Crystal record: Y6ScAlN8 (P2/m)

Y6ScAlN8 was derived from Y6ScInN8 (P2/m; itself made from Y3ScN4 by substitution) by replacing In by Al.

Method
Quantum ESPRESSO relaxed the cell in PBEsol, with GBRV 1.5 ultrasoft PBEsol pseudopotentials, cutoffs of 50 Ry for the orbitals and 400 Ry for the density, and Gaussian smearing of 0.02 eV. That geometry also served for the hybrid HSE06 (VASP). A copy was also relaxed with the machine-learned potential PET-MAD-S 1.6.

Computing times, on virtual CPUs of a shared server
Method | k-points | One run
PBEsol (Quantum ESPRESSO) | 4×7×2 | 2.2 min on 8 CPUs
LAK (VASP) | 4×7×2 | not given
HSE06 (VASP) | 2×4×1 | not given
PET-MAD-S 1.6 | n/a | under 1 s on 1 CPU
One run is the wall time to compute the 16-atom cell from scratch, at fixed geometry with those k-points, plus any analysis of its bands, orbitals and charges, which differs between methods.

Structure
The crystal is monoclinic, P2/m (No. 10), with a = 5.816 Å, b = 3.340 Å, c = 11.029 Å, β = 99.8°. Its sites are N 2m (0.372, 0, 0.1124), 2m (0.124, 0, 0.3696), 2n (0.878, 1/2, 0.1071), 2n (0.626, 1/2, 0.3692); Sc 1e (1/2, 1/2, 0); Y 2m (0.751, 0, 0.2386), 1g (1/2, 0, 1/2), 2n (0.247, 1/2, 0.2384), 1f (0, 1/2, 1/2); Al 1a (0, 0, 0).

Stability
At 0 K, PET-MAD-S 1.6 finds it unstable, with imaginary vibration at the zone centre (down to 120i cm⁻¹).

Properties
Property | Method and value
Band gap (eV) | PBEsol gives 0.10, HSE06 gives 1.12
Formation energy (eV/atom) | PBEsol gives −1.732, PET-MAD-S 1.6 gives −1.847
Volume per atom (Å³) | PBEsol gives 13.20, PET-MAD-S 1.6 gives 13.52
Bulk modulus (GPa) | PET-MAD-S 1.6 gives 159

The PBEsol gap is so narrow that the bands may be crossed or inverted.